YIn2GaN4 (P-42m)

YIn2GaN4 was modelled from YSc3N4 (P-43m; itself made from GaAl3N4 by substitution) by replacing 66.7% of the Sc by In in an ordered pattern, then replacing Sc by Ga.

Structure relaxed by r2SCAN in our DFT code. Relaxed separately: the hybrid HSE06 (VASP), PBEsol (our DFT code) and the machine-learned potential PET-OMat-S.

Computing times, on virtual CPUs of a shared AMD EPYC server
Method | k-points | One run
r2SCAN (our DFT code) | 5×5×5 | 20 s on 1 CPU
PBEsol (our DFT code) | 5×5×5 | 17 s on 1 CPU
r2SCAN (our DFT code, second run) | 5×5×5 | 14 s on 1 CPU
TM (VASP) | 5×5×5 | not given
RS-DDH (our DFT code) | 3×3×3 | 31 s on 1 CPU
HSE06 (VASP) | 3×3×3 | not given
PET-OMat-S | n/a | under 1 s on 1 CPU
One run is the wall time to compute the 8-atom cell from scratch, at fixed geometry with those k-points, plus any analysis of its bands, orbitals and charges, which differs between methods. One run of RS-DDH (our DFT code) leaves out the run for its permittivity. Semilocal runs correct the energies, forces and stresses of HSE06 (VASP) for a coarse k-mesh, and a single run's time leaves them out.

The HSE06 k-mesh is coarse, which can put its gap about 0.05 eV off.

Tetragonal, P-42m (No. 111), with a = 4.972 Å, c = 4.869 Å
N 4n (0.270, 0.730, 0.239)
In 2f (0, 1/2, 1/2)
Ga 1d (1/2, 1/2, 0)
Y 1a (0, 0, 0)

Y has 4 N at 2.23 Å; In has 4 N at 2.18 Å; Ga has 4 N at 1.99 Å.

At 0 K, r2SCAN finds no imaginary vibration at the zone centre.

Property | r2SCAN | HSE06 | PBEsol | PET-OMat-S
Band gap (eV) | 0.96 | 1.71 | 0.63 | n/a
Formation energy (eV/atom) | −0.548 | −0.456 | −0.451 | −0.425
Volume per atom (Å³) | 15.05 | 14.97 | 14.90 | 15.49
Mean static permittivity | 12.2 | n/a | n/a | n/a
Bulk modulus (GPa) | n/a | n/a | 138 | 122
Harmonic-mean electron mass (m_e) | 0.169 | 0.191 | 0.154 | n/a
Harmonic-mean hole mass (m_e) | 1.17 | 1.09 | 1.16 | n/a
Long-wavelength refractive index | 2.61 | n/a | n/a | n/a
Shear modulus (GPa) | n/a | n/a | 46 | 48
Debye temperature from elasticity (K) | n/a | n/a | 370 | 381
Highest TO phonon at Γ (cm⁻¹) | 627 | 637 | 617 | 599

In r2SCAN the gap is indirect; the valence edge is mainly N p.